Orthorhombic CsRbNiCl5 from first principles

CsRbNiCl5 was modelled from Cs2NiCl5 (I4mm) by replacing 50% of the Cs by Rb in an ordered pattern.

The geometry is from r2SCAN (VASP, 450 eV cutoff) under symmetry constraints. Single-point runs followed with the hybrid HSE06 (Quantum ESPRESSO). Values from PBEsol (GPAW) follow a separate relaxation.

Computing times, on virtual CPUs of a shared Intel Xeon server
Method | k-points | One run
r2SCAN (VASP) | 5×5×5 | not given
PBEsol (GPAW) | 5×5×5 | 4.7 min on 6 CPUs
mBJ (VASP) | 5×5×5 | not given
HSE06 (Quantum ESPRESSO) | 3×3×3 | not given
DD-r2SCANH (VASP) | 3×3×3 | not given
PBEsol+DMFT (w2dynamics) | 6×6×6 | not given
One run is the wall time to compute the 8-atom cell from scratch, at fixed geometry with those k-points, plus any analysis of its bands, orbitals and charges, which differs between methods. One run of DD-r2SCANH (VASP) leaves out the run for its permittivity. DMFT's k-points and times are for primitive cells, which can have fewer atoms, and one run covers its bands and all the iterations of its loop.

The HSE06 k-mesh misses a band edge, which was reached by a step of 0.08 eV along the r2SCAN bands. The spins were started parallel, and another order may lie lower.

The crystal is orthorhombic, Imm2 (No. 44), with a = 7.065 Å, b = 7.285 Å, c = 9.705 Å. Its sites are Cl 2a (0, 0, 0.987), 8e (0.220, 0.214, 0.253); Ni 2a (0, 0, 0.224); Rb 2b (0, 1/2, 0.497); Cs 2b (0, 1/2, 0.005). Ni has 5 Cl at 2.22 to 2.30 Å.

Property | r2SCAN | HSE06 | PBEsol
Band gap (eV) | 0.79 | 1.78 | 0.45
Formation energy (eV/atom) | −1.544 | n/a | −1.345
Spin moment per atom (μB) | 0.12 | 0.12 | 0.12
Volume per atom (Å³) | 31.22 | n/a | 29.95
Bulk modulus (GPa) | 13 | n/a | 13
Shear modulus (GPa) | 7 | n/a | 6

In r2SCAN the valence edge is mainly Cl p and Ni d; the conduction edge is mainly Cl p and Ni d. The hybrid DD-r2SCANH in the program VASP disagrees on the band gap, giving 2.30 eV. Dynamical mean-field theory (PBEsol+DMFT in w2dynamics; U = 8.9 eV and J = 0.93 eV on Ni d; a static U of 4 eV on Cl p) describes the paramagnet at 600 K. Such results depend on U and J, and a gap is typically 0.6 eV off. The paramagnet is an insulator, whose states are 44% Ni d just below the gap and 33% just above. It has a gap of about 0.5 eV and unscreened d moments of up to 1.0 μB.

At 0 K, PBEsol finds no imaginary vibration at the zone centre. Its r2SCAN energy of mixing from Cs2NiCl5 and Rb2NiCl5 in the I4mm structure is +4 meV/atom.